Relaxed structures: BaIr2P2

In BaIr2P2, every Ir atom was replaced by Ni or Ru. Each began in the structure of BaIr2P2, and the atoms and the lattice relaxed within its symmetry.

BaIr2P2 (I4/mmm), relaxed in r2SCAN (GPAW):
{"group": "I4/mmm", "cell": {"a": 3.961, "c": 12.812}, "sites": [["Ba", "2a", 0, 0, 0], ["Ir", "4d", 0, 0.5, 0.25], ["P", "4e", 0, 0, 0.3503]]}

BaIr2P2 (I4/mmm), relaxed in revPBE (SIESTA):
{"group": "I4/mmm", "cell": {"a": 4.011, "c": 12.755}, "sites": [["Ba", "2a", 0, 0, 0], ["Ir", "4d", 0, 0.5, 0.25], ["P", "4e", 0, 0, 0.3526]]}

BaNi2P2 (I4/mmm), relaxed in PBEsol (VASP):
{"group": "I4/mmm", "cell": {"a": 3.863, "c": 11.84}, "sites": [["Ba", "2a", 0, 0, 0], ["Ni", "4d", 0, 0.5, 0.25], ["P", "4e", 0, 0, 0.3432]]}

BaNi2P2 (I4/mmm), relaxed in revPBE (SIESTA):
{"group": "I4/mmm", "cell": {"a": 3.989, "c": 11.931}, "sites": [["Ba", "2a", 0, 0, 0], ["Ni", "4d", 0, 0.5, 0.25], ["P", "4e", 0, 0, 0.3423]]}

BaRu2P2 (I4/mmm), relaxed in r2SCAN (GPAW):
{"group": "I4/mmm", "cell": {"a": 4.039, "c": 12.303}, "sites": [["Ba", "2a", 0, 0, 0], ["P", "4e", 0, 0, 0.3422], ["Ru", "4d", 0, 0.5, 0.25]]}

BaNi2P2 (I4/mmm), held on the lattice of BaIr2P2, relaxed in PBEsol (VASP):
{"group": "I4/mmm", "cell": {"a": 3.94, "c": 12.52}, "sites": [["Ba", "2a", 0, 0, 0], ["Ni", "4d", 0, 0.5, 0.25], ["P", "4e", 0, 0, 0.3374]]}

BaNi2P2 (I4/mmm), held on the lattice of BaIr2P2, relaxed in revPBE (SIESTA):
{"group": "I4/mmm", "cell": {"a": 4.01, "c": 12.756}, "sites": [["Ba", "2a", 0, 0, 0], ["Ni", "4d", 0, 0.5, 0.25], ["P", "4e", 0, 0, 0.3387]]}
